Relaxed structures: Ga2Al5As5Sb2

In Ga2Al5As5Sb2, one Al atom in 15 (site 1 of 5) was replaced by Be, Zn or Sn. All runs used one cell of 42 atoms, in which the atoms and the lattice relaxed.

Ga2Al5As5Sb2 (Cm), relaxed in PBEsol:
{"group": "Cm", "cell": {"a": 7.104, "b": 4.101, "c": 23.559, "beta": 95.76}, "sites": [["Al", "2a", 0.0707, 0.5, 0.7122], ["Al", "2a", 0.1453, 0, 0.4359], ["Al", "2a", 0.2835, 0, 0.8505], ["Al", "2a", 0.358, 0.5, 0.5741], ["Al", "2a", 0.4326, 0, 0.2978], ["As", "2a", 0.0357, 0.5, 0.6072], ["As", "2a", 0.1103, 0, 0.3308], ["As", "2a", 0.2485, 0, 0.7453], ["As", "2a", 0.323, 0.5, 0.469], ["As", "2a", 0.4611, 0.5, 0.8832], ["Ga", "2a", 0.2139, 0.5, 0.1418], ["Ga", "2a", 0.4959, 0.5, 0.9877], ["Sb", "2a", 0.1767, 0.5, 0.0301], ["Sb", "2a", 0.3948, 0, 0.1844]]}

Be substituting for Al (site 1 of 5) in Ga2Al5As5Sb2 (Cm), 1 in 15, relaxed in PBEsol:
42
Lattice="0.0002 7.0395 -0.0016 6.0966 3.5199 -0.0032 -2.0232 -1.1681 -23.4941" pbc="T T T"
Ga 0.013 2.35 -23.175
Ga 4.074 2.356 -23.177
Ga 2.039 5.87 -23.176
As 0.009 2.348 -20.741
As 4.07 2.353 -20.742
As 2.037 5.869 -20.742
Al 0.007 0.003 -19.938
Al 2.038 3.524 -19.939
Al 4.072 7.044 -19.947
As 2.038 3.524 -17.49
As 0.007 7.042 -17.49
As 4.072 7.044 -17.497
Al 0.007 4.697 -16.679
Al 4.071 4.698 -16.688
Al 2.04 8.216 -16.688
As 2.038 1.176 -14.24
As 0.006 4.696 -14.23
As 4.07 4.697 -14.242
Al 0.006 2.346 -13.43
Al 4.067 2.352 -13.432
Al 2.042 5.872 -13.432
As 0.005 2.34 -10.984
As 4.061 2.354 -10.986
As 2.045 5.873 -10.986
Al 2.027 3.529 -10.174
Al 0.005 7.03 -10.174
Al 4.08 7.049 -10.176
As 1.92 3.588 -7.723
As 0.003 6.908 -7.723
As 4.182 7.108 -7.724
Al 2.035 1.175 -7.126
Be 0.004 4.695 -7.116
Al 4.067 4.695 -7.127
Sb 0.001 4.693 -4.6
Sb 2.032 1.173 -4.419
Sb 4.064 4.693 -4.421
Ga 0.002 2.405 -3.407
Ga 1.986 5.84 -3.408
Ga 4.117 9.358 -3.41
Sb -0.001 2.353 -0.764
Sb 2.025 5.862 -0.764
Sb 4.07 9.382 -0.767

Zn substituting for Al (site 1 of 5) in Ga2Al5As5Sb2 (Cm), 1 in 15, relaxed in PBEsol:
42
Lattice="0.0004 7.0688 -0.0012 6.1223 3.5347 -0.0024 -2.0337 -1.1742 -23.5709" pbc="T T T"
Ga 0.006 2.362 -23.226
Ga 2.05 5.896 -23.228
Ga 4.09 9.427 -23.229
As 0.005 2.36 -20.79
As 2.046 5.894 -20.791
As 4.088 9.428 -20.792
Al 0.005 0.004 -19.998
Al 2.047 3.537 -19.999
Al 4.087 7.072 -19.998
As 0.006 0.004 -17.547
As 2.047 3.537 -17.548
As 4.086 7.072 -17.548
Al 0.006 4.716 -16.752
Al 2.046 1.182 -16.746
Al 4.087 4.716 -16.747
As 2.045 1.181 -14.297
As 0.005 4.715 -14.305
As 4.086 4.715 -14.298
Al 0.005 2.362 -13.502
Al 2.043 5.892 -13.503
Al 4.089 9.426 -13.504
As 0.004 2.366 -11.054
As 2.039 5.889 -11.055
As 4.092 9.424 -11.057
Al 0.004 0.013 -10.254
Al 2.054 3.531 -10.255
Al 4.077 7.066 -10.256
As 2.036 3.539 -7.807
As 0.002 7.063 -7.807
As 4.089 7.073 -7.807
Al 2.042 1.18 -7.138
Zn 0.002 4.714 -7.141
Al 4.084 4.713 -7.139
Sb 0 4.712 -4.48
Sb 2.041 1.179 -4.417
Sb 4.082 4.712 -4.419
Ga 0.002 2.386 -3.372
Ga 2.019 5.878 -3.375
Ga 4.109 9.412 -3.375
Sb 0 2.354 -0.728
Sb 4.079 2.358 -0.729
Sb 2.043 5.892 -0.731

Sn substituting for Al (site 1 of 5) in Ga2Al5As5Sb2 (Cm), 1 in 15, relaxed in PBEsol:
42
Lattice="-0.0001 7.1527 0.0031 6.1943 3.5763 0.0062 -2.0825 -1.2023 -23.4999" pbc="T T T"
Ga -0.02 2.377 -23.178
Ga 2.055 5.955 -23.172
Ga 4.114 9.523 -23.172
As -0.013 2.38 -20.728
As 2.056 5.955 -20.723
As 4.119 9.528 -20.722
Al -0.012 -0.005 -19.969
Al 2.054 3.569 -19.966
Al 4.117 7.145 -19.955
As -0.014 -0.006 -17.507
As 2.052 3.567 -17.504
As 4.113 7.143 -17.495
Al -0.015 4.76 -16.75
Al 2.049 1.184 -16.737
Al 4.115 4.759 -16.734
As 2.051 1.184 -14.27
As -0.014 4.761 -14.288
As 4.116 4.76 -14.267
Al -0.014 2.382 -13.517
Al 2.044 5.949 -13.515
Al 4.121 9.525 -13.511
As -0.013 2.391 -11.049
As 2.036 5.944 -11.049
As 4.128 9.522 -11.043
Al -0.014 0.012 -10.317
Al 2.068 3.558 -10.314
Al 4.097 7.134 -10.32
As -0.01 0.164 -7.842
As 2.202 3.486 -7.839
As 3.969 7.06 -7.848
Sn -0.014 4.76 -7.017
Al 4.119 4.766 -6.984
Al 2.057 8.337 -6.984
Sb 2.071 1.195 -4.323
Sb 4.136 4.773 -4.32
Sb 0.01 4.774 -4.171
Ga 0.006 2.348 -3.287
Ga 4.101 2.408 -3.284
Ga 2.108 5.986 -3.279
Sb 0.002 2.379 -0.665
Sb 4.126 2.388 -0.662
Sb 2.075 5.967 -0.658
